Relaxed structures: HfGe2Si3N8

A uniaxial stress strained HfGe2Si3N8 along [001]. Positive strain is tensile. Indices refer to the conventional cell of the ordered crystal (Cm). The atoms and the rest of the lattice relaxed, so that the only stress is the imposed one.

HfGe2Si3N8 (Cm), +0.8% uniaxial strain along [001], relaxed in PBEsol (Quantum ESPRESSO):
{"group": "Cm", "cell": {"a": 9.959, "b": 5.774, "c": 5.834, "beta": 125.27}, "sites": [["Ge", "2a", 0.1246, 0.5, 0.3772], ["Ge", "2a", 0.243, 0, 0.735], ["Hf", "2a", 0.1307, 0.5, 0.888], ["N", "2a", 0.3705, 0, 0.5916], ["N", "2a", 0.3717, 0.5, 0.5998], ["N", "2a", 0.3798, 0, 0.1562], ["N", "2a", 0.3849, 0.5, 0.147], ["N", "4b", 0.1056, 0.2563, 0.5942], ["N", "4b", 0.1369, 0.2448, 0.1463], ["Si", "2a", 0.0079, 0, 0.0172], ["Si", "4b", 0.3758, 0.2464, 0.3785]]}

HfGe2Si3N8 (Cm), +1.6% uniaxial strain along [001], relaxed in PBEsol (Quantum ESPRESSO):
{"group": "Cm", "cell": {"a": 9.961, "b": 5.774, "c": 5.881, "beta": 125.52}, "sites": [["Ge", "2a", 0.1246, 0.5, 0.3774], ["Ge", "2a", 0.2431, 0, 0.7349], ["Hf", "2a", 0.1308, 0.5, 0.8878], ["N", "2a", 0.3699, 0, 0.5904], ["N", "2a", 0.3715, 0.5, 0.5984], ["N", "2a", 0.3798, 0, 0.1571], ["N", "2a", 0.3856, 0.5, 0.1475], ["N", "4b", 0.1061, 0.257, 0.5948], ["N", "4b", 0.1365, 0.2457, 0.1457], ["Si", "2a", 0.0082, 0, 0.0183], ["Si", "4b", 0.3757, 0.2464, 0.3786]]}

HfGe2Si3N8 (Cm), +2.4% uniaxial strain along [001], relaxed in PBEsol (Quantum ESPRESSO):
{"group": "Cm", "cell": {"a": 9.962, "b": 5.774, "c": 5.927, "beta": 125.77}, "sites": [["Ge", "2a", 0.1246, 0.5, 0.3774], ["Ge", "2a", 0.2432, 0, 0.7347], ["Hf", "2a", 0.1309, 0.5, 0.8877], ["N", "2a", 0.3693, 0, 0.5893], ["N", "2a", 0.3713, 0.5, 0.5967], ["N", "2a", 0.3797, 0, 0.1581], ["N", "2a", 0.3863, 0.5, 0.1481], ["N", "4b", 0.1065, 0.2577, 0.5954], ["N", "4b", 0.136, 0.2466, 0.1451], ["Si", "2a", 0.0086, 0, 0.0197], ["Si", "4b", 0.3755, 0.2463, 0.3787]]}

HfGe2Si3N8 (Cm), +2.4% uniaxial strain along [001], other dimensions held, relaxed in PBEsol (Quantum ESPRESSO):
{"group": "Cm", "cell": {"a": 10.036, "b": 5.775, "c": 5.927, "beta": 125.65}, "sites": [["Ge", "2a", 0.1244, 0.5, 0.377], ["Ge", "2a", 0.2431, 0, 0.7341], ["Hf", "2a", 0.1314, 0.5, 0.8883], ["N", "2a", 0.3705, 0, 0.5911], ["N", "2a", 0.3705, 0.5, 0.5954], ["N", "2a", 0.3802, 0, 0.1588], ["N", "2a", 0.3852, 0.5, 0.146], ["N", "4b", 0.106, 0.2572, 0.5948], ["N", "4b", 0.1362, 0.2461, 0.1454], ["Si", "2a", 0.0087, 0, 0.0204], ["Si", "4b", 0.3758, 0.2462, 0.3793]]}
